Relaxed structures: NbWMoS6

One point defect at a time was put into NbWMoS6: Nb-on-Mo antisite; S-on-W antisite; S interstitial. The perfect cell has 36 atoms. Its lattice was held, and the atoms relaxed.

A neutral Nb-on-Mo antisite in NbWMoS6 (P3m1), 36-atom cell, relaxed in r2SCAN+D3(BJ):
{"group": "P3m1", "cell": {"a": 6.449, "c": 18.24}, "sites": [["Mo", "3d", 0.332, 0.166, 0.3319], ["Nb", "1b", "1/3", "2/3", 0.3321], ["Nb", "1c", "2/3", "1/3", 0.6658], ["Nb", "3d", 0.1665, 0.333, 0.6658], ["S", "1a", 0, 0, 0.5787], ["S", "1a", 0, 0, 0.753], ["S", "1b", "1/3", "2/3", 0.0846], ["S", "1b", "1/3", "2/3", 0.9159], ["S", "1c", "2/3", "1/3", 0.2487], ["S", "1c", "2/3", "1/3", 0.4151], ["S", "3d", 0.0001, 0.5, 0.5786], ["S", "3d", 0.1641, 0.3281, 0.4166], ["S", "3d", 0.1643, 0.3286, 0.2472], ["S", "3d", 0.3333, 0.1667, 0.0846], ["S", "3d", 0.3333, 0.1667, 0.9159], ["S", "3d", 0.5, 0, 0.7528], ["W", "1a", 0, 0, 0.0004], ["W", "3d", 0.5, 0, 0.0003]]}

A neutral Nb-on-Mo antisite in NbWMoS6 (P3m1), 36-atom cell, relaxed in rVV10:
{"group": "P3m1", "cell": {"a": 6.54, "c": 18.35}, "sites": [["Mo", "3d", 0.5007, 0.0013, 0.3318], ["Nb", "1a", 0, 0, 0.332], ["Nb", "1b", "1/3", "2/3", 0.6659], ["Nb", "3d", 0.3334, 0.1667, 0.6659], ["S", "1a", 0, 0, 0.0854], ["S", "1a", 0, 0, 0.9151], ["S", "1b", "1/3", "2/3", 0.2478], ["S", "1b", "1/3", "2/3", 0.4158], ["S", "1c", "2/3", "1/3", 0.5782], ["S", "1c", "2/3", "1/3", 0.7537], ["S", "3d", 0.1666, 0.3333, 0.5781], ["S", "3d", 0.1667, 0.3334, 0.7536], ["S", "3d", 0.3378, 0.1689, 0.2464], ["S", "3d", 0.3382, 0.1691, 0.4172], ["S", "3d", 0.5, 0, 0.0854], ["S", "3d", 0.5, 0, 0.9151], ["W", "1c", "2/3", "1/3", 0.0004], ["W", "3d", 0.1667, 0.3334, 0.0003]]}

A neutral S-on-W antisite in NbWMoS6 (P3m1), 36-atom cell, relaxed in r2SCAN+D3(BJ):
{"group": "P3m1", "cell": {"a": 6.449, "c": 18.24}, "sites": [["Mo", "1c", "2/3", "1/3", 0.3321], ["Mo", "3d", 0.1665, 0.3331, 0.332], ["Nb", "1a", 0, 0, 0.6663], ["Nb", "3d", 0.5003, 0.0006, 0.6659], ["S", "1a", 0, 0, 0.2476], ["S", "1a", 0, 0, 0.4162], ["S", "1b", "1/3", "2/3", 0.5792], ["S", "1b", "1/3", "2/3", 0.7532], ["S", "1b", "1/3", "2/3", 0.9578], ["S", "1c", "2/3", "1/3", 0.0892], ["S", "1c", "2/3", "1/3", 0.9248], ["S", "3d", 0.0001, 0.5, 0.4163], ["S", "3d", 0.0001, 0.5001, 0.2481], ["S", "3d", 0.1574, 0.3147, 0.914], ["S", "3d", 0.1674, 0.3348, 0.0867], ["S", "3d", 0.333, 0.1665, 0.579], ["S", "3d", 0.334, 0.167, 0.7532], ["W", "3d", 0.3251, 0.1626, 0.0076]]}

A neutral S-on-W antisite in NbWMoS6 (P3m1), 36-atom cell, relaxed in rVV10:
{"group": "P3m1", "cell": {"a": 6.54, "c": 18.35}, "sites": [["Mo", "1b", "1/3", "2/3", 0.3325], ["Mo", "3d", 0.3336, 0.1668, 0.3324], ["Nb", "1c", "2/3", "1/3", 0.6662], ["Nb", "3d", 0.1668, 0.3335, 0.6656], ["S", "1a", 0, 0, 0.5781], ["S", "1a", 0, 0, 0.7535], ["S", "1a", 0, 0, 0.9548], ["S", "1b", "1/3", "2/3", 0.0904], ["S", "1b", "1/3", "2/3", 0.9245], ["S", "1c", "2/3", "1/3", 0.2473], ["S", "1c", "2/3", "1/3", 0.4174], ["S", "3d", 0.001, 0.5005, 0.7535], ["S", "3d", 0.1666, 0.3332, 0.2478], ["S", "3d", 0.1666, 0.3333, 0.4174], ["S", "3d", 0.3318, 0.1659, 0.088], ["S", "3d", 0.3573, 0.1786, 0.9127], ["S", "3d", 0.5002, 0.0004, 0.5781], ["W", "3d", 0.5046, 0.0093, 0.0081]]}

A neutral S interstitial in NbWMoS6 (P3m1), 36-atom cell, relaxed in r2SCAN+D3(BJ):
{"group": "P3m1", "cell": {"a": 6.449, "c": 18.24}, "sites": [["Mo", "1b", "1/3", "2/3", 0.3529], ["Mo", "3d", 0.3254, 0.1627, 0.3563], ["Nb", "1c", "2/3", "1/3", 0.6663], ["Nb", "3d", 0.1663, 0.3327, 0.6659], ["S", "1a", 0, 0, 0.5792], ["S", "1a", 0, 0, 0.752], ["S", "1b", "1/3", "2/3", 0.0646], ["S", "1b", "1/3", "2/3", 0.8959], ["S", "1c", "2/3", "1/3", 0.1765], ["S", "1c", "2/3", "1/3", 0.2799], ["S", "1c", "2/3", "1/3", 0.4378], ["S", "3d", 0.0006, 0.5003, 0.752], ["S", "3d", 0.165, 0.33, 0.2696], ["S", "3d", 0.1687, 0.3375, 0.4386], ["S", "3d", 0.3244, 0.1622, 0.0611], ["S", "3d", 0.3371, 0.1685, 0.8943], ["S", "3d", 0.5002, 0.0004, 0.5798], ["W", "1a", 0, 0, 0.9754], ["W", "3d", 0.0006, 0.5003, 0.979]]}

A neutral S interstitial in NbWMoS6 (P3m1), 36-atom cell, relaxed in rVV10:
{"group": "P3m1", "cell": {"a": 6.54, "c": 18.35}, "sites": [["Mo", "1b", "1/3", "2/3", 0.3518], ["Mo", "3d", 0.3246, 0.1623, 0.3556], ["Nb", "1c", "2/3", "1/3", 0.6664], ["Nb", "3d", 0.1666, 0.3332, 0.666], ["S", "1a", 0, 0, 0.5788], ["S", "1a", 0, 0, 0.7524], ["S", "1b", "1/3", "2/3", 0.0664], ["S", "1b", "1/3", "2/3", 0.8961], ["S", "1c", "2/3", "1/3", 0.1753], ["S", "1c", "2/3", "1/3", 0.2794], ["S", "1c", "2/3", "1/3", 0.4378], ["S", "3d", 0.0005, 0.5003, 0.7526], ["S", "3d", 0.1649, 0.3297, 0.2679], ["S", "3d", 0.1688, 0.3376, 0.4384], ["S", "3d", 0.3233, 0.1616, 0.0626], ["S", "3d", 0.3375, 0.1687, 0.8944], ["S", "3d", 0.5002, 0.0005, 0.5792], ["W", "1a", 0, 0, 0.9758], ["W", "3d", 0.0007, 0.5004, 0.9799]]}
